Relaxed structures: Sc2Ti2BiSb

In Sc2Ti2BiSb, every Ti atom was replaced by Al, Zr or Hf. Each began in the structure of Sc2Ti2BiSb, and the atoms and the lattice relaxed within its symmetry.

Sc2Ti2BiSb (I4mm), relaxed in TM (VASP):
{"group": "I4mm", "cell": {"a": 4.042, "c": 15.496}, "sites": [["Bi", "2a", 0, 0, 0.1962], ["Sb", "2a", 0, 0, 0.4633], ["Sc", "2a", 0, 0, 0.0021], ["Sc", "2a", 0, 0, 0.6529], ["Ti", "4b", 0, 0.5, 0.3332]]}

Sc2Ti2BiSb (I4mm), relaxed in r2SCAN+rVV10 (our DFT code):
{"group": "I4mm", "cell": {"a": 4.058, "c": 15.508}, "sites": [["Bi", "2a", 0, 0, 0.1954], ["Sb", "2a", 0, 0, 0.464], ["Sc", "2a", 0, 0, 0.0008], ["Sc", "2a", 0, 0, 0.6543], ["Ti", "4b", 0, 0.5, 0.3332]]}

Sc2Al2BiSb (I4mm), relaxed in PBEsol (our DFT code):
{"group": "I4mm", "cell": {"a": 4.267, "c": 14.363}, "sites": [["Al", "4b", 0, 0.5, 0.3315], ["Bi", "2a", 0, 0, 0.1708], ["Sb", "2a", 0, 0, 0.4871], ["Sc", "2a", 0, 0, 0.6987], ["Sc", "2a", 0, 0, 0.9614]]}

Sc2Al2BiSb (I4mm), relaxed in r2SCAN+rVV10 (our DFT code):
{"group": "I4mm", "cell": {"a": 4.297, "c": 14.397}, "sites": [["Al", "4b", 0, 0.5, 0.3315], ["Bi", "2a", 0, 0, 0.1718], ["Sb", "2a", 0, 0, 0.4861], ["Sc", "2a", 0, 0, 0.6991], ["Sc", "2a", 0, 0, 0.9611]]}

Sc2Zr2BiSb (I4mm), relaxed in PBEsol (our DFT code):
{"group": "I4mm", "cell": {"a": 4.14, "c": 15.935}, "sites": [["Bi", "2a", 0, 0, 0.1879], ["Sb", "2a", 0, 0, 0.4714], ["Sc", "2a", 0, 0, 0.002], ["Sc", "2a", 0, 0, 0.6541], ["Zr", "4b", 0, 0.5, 0.3328]]}

Sc2Zr2BiSb (I4mm), relaxed in r2SCAN+rVV10 (our DFT code):
{"group": "I4mm", "cell": {"a": 4.183, "c": 16.028}, "sites": [["Bi", "2a", 0, 0, 0.1877], ["Sb", "2a", 0, 0, 0.4716], ["Sc", "2a", 0, 0, 0.0015], ["Sc", "2a", 0, 0, 0.6549], ["Zr", "4b", 0, 0.5, 0.3327]]}

Sc2Hf2BiSb (I4mm), relaxed in PBEsol (our DFT code):
{"group": "I4mm", "cell": {"a": 4.134, "c": 15.845}, "sites": [["Bi", "2a", 0, 0, 0.1887], ["Hf", "4b", 0, 0.5, 0.333], ["Sb", "2a", 0, 0, 0.4704], ["Sc", "2a", 0, 0, 0.001], ["Sc", "2a", 0, 0, 0.6548]]}

Sc2Hf2BiSb (I4mm), relaxed in TM (VASP):
{"group": "I4mm", "cell": {"a": 4.152, "c": 15.842}, "sites": [["Bi", "2a", 0, 0, 0.1896], ["Hf", "4b", 0, 0.5, 0.333], ["Sb", "2a", 0, 0, 0.4693], ["Sc", "2a", 0, 0, 0.001], ["Sc", "2a", 0, 0, 0.655]]}

Sc2Hf2BiSb (I4mm), relaxed in r2SCAN+rVV10 (our DFT code):
{"group": "I4mm", "cell": {"a": 4.163, "c": 15.912}, "sites": [["Bi", "2a", 0, 0, 0.1888], ["Hf", "4b", 0, 0.5, 0.3329], ["Sb", "2a", 0, 0, 0.4703], ["Sc", "2a", 0, 0, 0.0007], ["Sc", "2a", 0, 0, 0.6553]]}

Sc2Hf2BiSb (I4mm), relaxed in HSE06 (our DFT code):
{"group": "I4mm", "cell": {"a": 4.181, "c": 15.953}, "sites": [["Bi", "2a", 0, 0, 0.1889], ["Hf", "4b", 0, 0.5, 0.3331], ["Sb", "2a", 0, 0, 0.4701], ["Sc", "2a", 0, 0, 0.0008], ["Sc", "2a", 0, 0, 0.655]]}

Sc2Zr2BiSb (I4mm), held on the lattice of Sc2Ti2BiSb, relaxed in r2SCAN (our DFT code):
{"group": "I4mm", "cell": {"a": 4.075, "c": 15.548}, "sites": [["Bi", "2a", 0, 0, 0.1861], ["Sb", "2a", 0, 0, 0.4733], ["Sc", "2a", 0, 0, 0.0018], ["Sc", "2a", 0, 0, 0.6551], ["Zr", "4b", 0, 0.5, 0.3324]]}

Sc2Zr2BiSb (I4mm), held on the lattice of Sc2Ti2BiSb, relaxed in PBEsol (our DFT code):
{"group": "I4mm", "cell": {"a": 4.024, "c": 15.447}, "sites": [["Bi", "2a", 0, 0, 0.1863], ["Sb", "2a", 0, 0, 0.4732], ["Sc", "2a", 0, 0, 0.0023], ["Sc", "2a", 0, 0, 0.6545], ["Zr", "4b", 0, 0.5, 0.3323]]}

Sc2Zr2BiSb (I4mm), held on the lattice of Sc2Ti2BiSb, relaxed in r2SCAN+rVV10 (our DFT code):
{"group": "I4mm", "cell": {"a": 4.058, "c": 15.508}, "sites": [["Bi", "2a", 0, 0, 0.186], ["Sb", "2a", 0, 0, 0.4734], ["Sc", "2a", 0, 0, 0.002], ["Sc", "2a", 0, 0, 0.6549], ["Zr", "4b", 0, 0.5, 0.3323]]}
